Trigonal CsNaSeF6 from first principles

CsNaSeF6 was derived from CsKSeF6 (P312) by replacing K by Na.

Structure relaxed by r2SCAN in our DFT code. Also run on that structure: the hybrid HSE06 (VASP). Relaxed separately: PBEsol (our DFT code) and the machine-learned potential PET-MAD-S 1.6+D3(BJ).

Computing times, on virtual CPUs of a shared Intel Xeon server
Method | k-points | One run
r2SCAN (our DFT code) | 5×5×4 | 2.3 min on 1 CPU
PBEsol (our DFT code) | 5×5×4 | 68 s on 1 CPU
LAK (VASP) | 5×5×4 | not given
TASK (VASP) | 5×5×4 | not given
r2SCAN0 (our DFT code) | 3×3×2 | 4.1 min on 1 CPU
HSE06 (VASP) | 3×3×2 | not given
HSE06+BSE (VASP) | 6×6×5 | not given
PET-MAD-S 1.6+D3(BJ) | n/a | 1.3 s on 1 CPU
One run is the wall time to compute the 9-atom cell from scratch, at fixed geometry with those k-points, plus any analysis of its bands, orbitals and charges, which differs between methods. The time of a method with +BSE in its name includes its semilocal bands and screening, but not the run whose gap it borrows.

Property | Method and value
Band gap (eV) | r2SCAN gives 4.86, HSE06 gives 5.80, PBEsol gives 4.50
Formation energy (eV/atom) | r2SCAN gives −2.341, PBEsol gives −2.267, PET-MAD-S 1.6+D3(BJ) gives −2.374
Volume per atom (Å³) | r2SCAN gives 20.23, PBEsol gives 20.23, PET-MAD-S 1.6+D3(BJ) gives 19.85
Mean static permittivity | r2SCAN gives 12.2, PBEsol gives 8.1
Bulk modulus (GPa) | PBEsol gives 20
Harmonic-mean electron mass (m_e) | r2SCAN gives 1.651, PBEsol gives 1.689
Harmonic-mean hole mass (m_e) | PBEsol gives 4.88

In r2SCAN the gap is indirect; the valence edge is mainly F p and Se s; the conduction edge is mainly Se p and F p. Excitons were added by the Bethe-Salpeter equation (HSE06+BSE, in VASP), on PBEsol bands moved rigidly to the gap of HSE06. In tests, such excitons' binding energies lay up to 35% above those of published calculations. The ions are held still. In a polar crystal their screening weakens the real binding, at times severalfold if it is well under 1 eV. The equation's k-mesh and limited bands can put its refractive index 5% off, or 10% near the absorption edge. HSE06's gap is often 1 to 3 eV too narrow in a wide-gap crystal, and about 1 eV in a thin film, which puts the excitons too low by as much, and an index up to 15% too high. In HSE06+BSE, the lowest direct exciton's binding energy is 2.41 eV, the lowest bright exciton's energy is 3.45 eV and the mean refractive index at 589 nm is 1.60. The binding energy counts from the smallest direct gap, and that exciton is bright.

At 0 K, r2SCAN finds no imaginary vibration at the zone centre, though PET-MAD-S 1.6+D3(BJ) finds almost no stiffness against one strain.

data_CsNaSeF6
_symmetry_space_group_name_H-M 'P312'
_symmetry_Int_Tables_number 149
_cell_length_a 5.765
_cell_length_b 5.765
_cell_length_c 6.326
_cell_angle_alpha 90
_cell_angle_beta 90
_cell_angle_gamma 120
loop_
_atom_site_label
_atom_site_fract_x
_atom_site_fract_y
_atom_site_fract_z
F1 0.6431 0.045 0.3237
Na1 0.3333 0.6667 0.5
Se1 0.6667 0.3333 0.5
Cs1 0 0 0

Cs has 6 F at 3.00 Å; Na has 6 F at 2.30 Å; Se has 6 F at 1.95 Å.